Relaxed structures: TiV2Sb

In TiV2Sb, every V atom was replaced by Mo, Ta or W. Each began in the structure of TiV2Sb, and the atoms and the lattice relaxed within its symmetry.

TiV2Sb (P42/mmc), relaxed in BEEF-vdW (VASP):
{"group": "P4_2/mmc", "cell": {"a": 5.013, "c": 5.052}, "sites": [["Sb", "2c", 0, 0.5, 0], ["Ti", "2e", 0, 0, 0.25], ["V", "4k", 0.2464, 0.5, 0.5]]}

TiV2Sb (P42/mmc), relaxed in r2SCAN+D3(BJ) (our DFT code):
{"group": "P4_2/mmc", "cell": {"a": 4.999, "c": 4.899}, "sites": [["Sb", "2c", 0, 0.5, 0], ["Ti", "2e", 0, 0, 0.25], ["V", "4k", 0.2572, 0.5, 0.5]]}

TiV2Sb (P42/mmc), relaxed in HSE06 (our DFT code):
{"group": "P4_2/mmc", "cell": {"a": 4.942, "c": 5.061}, "sites": [["Sb", "2c", 0, 0.5, 0], ["Ti", "2e", 0, 0, 0.25], ["V", "4k", 0.2413, 0.5, 0.5]]}

TiV2Sb (P42/mmc), relaxed in rev-vdW-DF2 (CP2K):
{"group": "P4_2/mmc", "cell": {"a": 5.063, "c": 4.937}, "sites": [["Sb", "2c", 0, 0.5, 0], ["Ti", "2e", 0, 0, 0.25], ["V", "4k", 0.2622, 0.5, 0.5]]}

TiMo2Sb (P42/mmc), relaxed in PBEsol (our DFT code):
{"group": "P4_2/mmc", "cell": {"a": 5.09, "c": 5.015}, "sites": [["Mo", "4k", 0.2521, 0.5, 0.5], ["Sb", "2c", 0, 0.5, 0], ["Ti", "2e", 0, 0, 0.25]]}

TiMo2Sb (P42/mmc), relaxed in BEEF-vdW (VASP):
{"group": "P4_2/mmc", "cell": {"a": 5.15, "c": 5.082}, "sites": [["Mo", "4k", 0.252, 0.5, 0.5], ["Sb", "2c", 0, 0.5, 0], ["Ti", "2e", 0, 0, 0.25]]}

TiMo2Sb (P42/mmc), relaxed in r2SCAN+D3(BJ) (our DFT code):
{"group": "P4_2/mmc", "cell": {"a": 5.095, "c": 5.027}, "sites": [["Mo", "4k", 0.2522, 0.5, 0.5], ["Sb", "2c", 0, 0.5, 0], ["Ti", "2e", 0, 0, 0.25]]}

TiMo2Sb (P42/mmc), relaxed in HSE06 (our DFT code):
{"group": "P4_2/mmc", "cell": {"a": 5.098, "c": 5.023}, "sites": [["Mo", "4k", 0.2525, 0.5, 0.5], ["Sb", "2c", 0, 0.5, 0], ["Ti", "2e", 0, 0, 0.25]]}

TiTa2Sb (P42/mmc), relaxed in BEEF-vdW (VASP):
{"group": "P4_2/mmc", "cell": {"a": 5.317, "c": 5.199}, "sites": [["Sb", "2c", 0, 0.5, 0], ["Ta", "4k", 0.2509, 0.5, 0.5], ["Ti", "2e", 0, 0, 0.25]]}

TiTa2Sb (P42/mmc), relaxed in r2SCAN+D3(BJ) (our DFT code):
{"group": "P4_2/mmc", "cell": {"a": 5.254, "c": 5.156}, "sites": [["Sb", "2c", 0, 0.5, 0], ["Ta", "4k", 0.2503, 0.5, 0.5], ["Ti", "2e", 0, 0, 0.25]]}

TiTa2Sb (P42/mmc), relaxed in HSE06 (our DFT code):
{"group": "P4_2/mmc", "cell": {"a": 5.277, "c": 5.178}, "sites": [["Sb", "2c", 0, 0.5, 0], ["Ta", "4k", 0.2501, 0.5, 0.5], ["Ti", "2e", 0, 0, 0.25]]}

TiW2Sb (P42/mmc), relaxed in PBEsol (our DFT code):
{"group": "P4_2/mmc", "cell": {"a": 5.121, "c": 5.009}, "sites": [["Sb", "2c", 0, 0.5, 0], ["Ti", "2e", 0, 0, 0.25], ["W", "4k", 0.2514, 0.5, 0.5]]}

TiW2Sb (P42/mmc), relaxed in BEEF-vdW (VASP):
{"group": "P4_2/mmc", "cell": {"a": 5.178, "c": 5.066}, "sites": [["Sb", "2c", 0, 0.5, 0], ["Ti", "2e", 0, 0, 0.25], ["W", "4k", 0.2514, 0.5, 0.5]]}

TiW2Sb (P42/mmc), relaxed in r2SCAN+D3(BJ) (our DFT code):
{"group": "P4_2/mmc", "cell": {"a": 5.12, "c": 5.014}, "sites": [["Sb", "2c", 0, 0.5, 0], ["Ti", "2e", 0, 0, 0.25], ["W", "4k", 0.2515, 0.5, 0.5]]}

TiW2Sb (P42/mmc), relaxed in HSE06 (our DFT code):
{"group": "P4_2/mmc", "cell": {"a": 5.13, "c": 5.02}, "sites": [["Sb", "2c", 0, 0.5, 0], ["Ti", "2e", 0, 0, 0.25], ["W", "4k", 0.2516, 0.5, 0.5]]}

TiW2Sb (P42/mmc), relaxed in rev-vdW-DF2 (CP2K):
{"group": "P4_2/mmc", "cell": {"a": 5.172, "c": 5.069}, "sites": [["Sb", "2c", 0, 0.5, 0], ["Ti", "2e", 0, 0, 0.25], ["W", "4k", 0.2517, 0.5, 0.5]]}

TiTa2Sb (P42/mmc), held on the lattice of TiV2Sb, relaxed in r2SCAN (our DFT code):
{"group": "P4_2/mmc", "cell": {"a": 5.016, "c": 4.972}, "sites": [["Sb", "2c", 0, 0.5, 0], ["Ta", "4k", 0.2492, 0.5, 0.5], ["Ti", "2e", 0, 0, 0.25]]}

TiTa2Sb (P42/mmc), held on the lattice of TiV2Sb, relaxed in PBEsol (our DFT code):
{"group": "P4_2/mmc", "cell": {"a": 5.004, "c": 4.873}, "sites": [["Sb", "2c", 0, 0.5, 0], ["Ta", "4k", 0.2511, 0.5, 0.5], ["Ti", "2e", 0, 0, 0.25]]}

TiTa2Sb (P42/mmc), held on the lattice of TiV2Sb, relaxed in BEEF-vdW (VASP):
{"group": "P4_2/mmc", "cell": {"a": 5.014, "c": 5.051}, "sites": [["Sb", "2c", 0, 0.5, 0], ["Ta", "4k", 0.2478, 0.5, 0.5], ["Ti", "2e", 0, 0, 0.25]]}

TiTa2Sb (P42/mmc), held on the lattice of TiV2Sb, relaxed in r2SCAN+D3(BJ) (our DFT code):
{"group": "P4_2/mmc", "cell": {"a": 4.999, "c": 4.9}, "sites": [["Sb", "2c", 0, 0.5, 0], ["Ta", "4k", 0.2505, 0.5, 0.5], ["Ti", "2e", 0, 0, 0.25]]}

TiTa2Sb (P42/mmc), held on the lattice of TiV2Sb, relaxed in HSE06 (our DFT code):
{"group": "P4_2/mmc", "cell": {"a": 4.944, "c": 5.056}, "sites": [["Sb", "2c", 0, 0.5, 0], ["Ta", "4k", 0.2459, 0.5, 0.5], ["Ti", "2e", 0, 0, 0.25]]}
